Relaxed structures: Na2ReMoO6

Shear strain was applied to Na2ReMoO6 between [1-100] and [0001]. The strain is the decrease of the right angle between them, in hundredths of a radian. Indices refer to the conventional cell of the ordered crystal (R-3). On the cubic axes of the simpler crystal in which Mo and Re aren't told apart, [0001] is of the type <111> and [1-100] is of the type <211>. Only the atoms relaxed in the strained cells.

Na2ReMoO6 (R-3), +1.2% shear strain between [1-100] and [0001], relaxed in PBE (Quantum ESPRESSO):
{"group": "P-1", "cell": {"a": 5.463, "b": 5.493, "c": 5.493, "alpha": 120.0, "beta": 119.62, "gamma": 90.0}, "sites": [["Mo", "1e", 0.5, 0.5, 0], ["Na", "2i", 0.25, 0.7504, 0.5001], ["O", "2i", 0.235, 0.2636, 0.0014], ["O", "2i", 0.2484, 0.2471, 0.497], ["O", "2i", 0.2624, 0.765, 0.9987], ["Re", "1a", 0, 0, 0]]}

Na2ReMoO6 (R-3), +2.4% shear strain between [1-100] and [0001], relaxed in PBE (Quantum ESPRESSO):
{"group": "P-1", "cell": {"a": 5.432, "b": 5.493, "c": 5.493, "alpha": 120.0, "beta": 119.24, "gamma": 90.0}, "sites": [["Mo", "1e", 0.5, 0.5, 0], ["Na", "2i", 0.25, 0.7509, 0.5002], ["O", "2i", 0.2311, 0.2688, 0.003], ["O", "2i", 0.2481, 0.2456, 0.4968], ["O", "2i", 0.2666, 0.7689, 0.9976], ["Re", "1a", 0, 0, 0]]}

Na2ReMoO6 (R-3), +3.6% shear strain between [1-100] and [0001], relaxed in PBE (Quantum ESPRESSO):
{"group": "P-1", "cell": {"a": 5.401, "b": 5.493, "c": 5.493, "alpha": 120.0, "beta": 118.86, "gamma": 90.0}, "sites": [["Mo", "1e", 0.5, 0.5, 0], ["Na", "2i", 0.25, 0.7512, 0.5002], ["O", "2i", 0.227, 0.2722, 0.0025], ["O", "2i", 0.248, 0.2458, 0.4965], ["O", "2i", 0.2707, 0.7726, 0.9979], ["Re", "1a", 0, 0, 0]]}
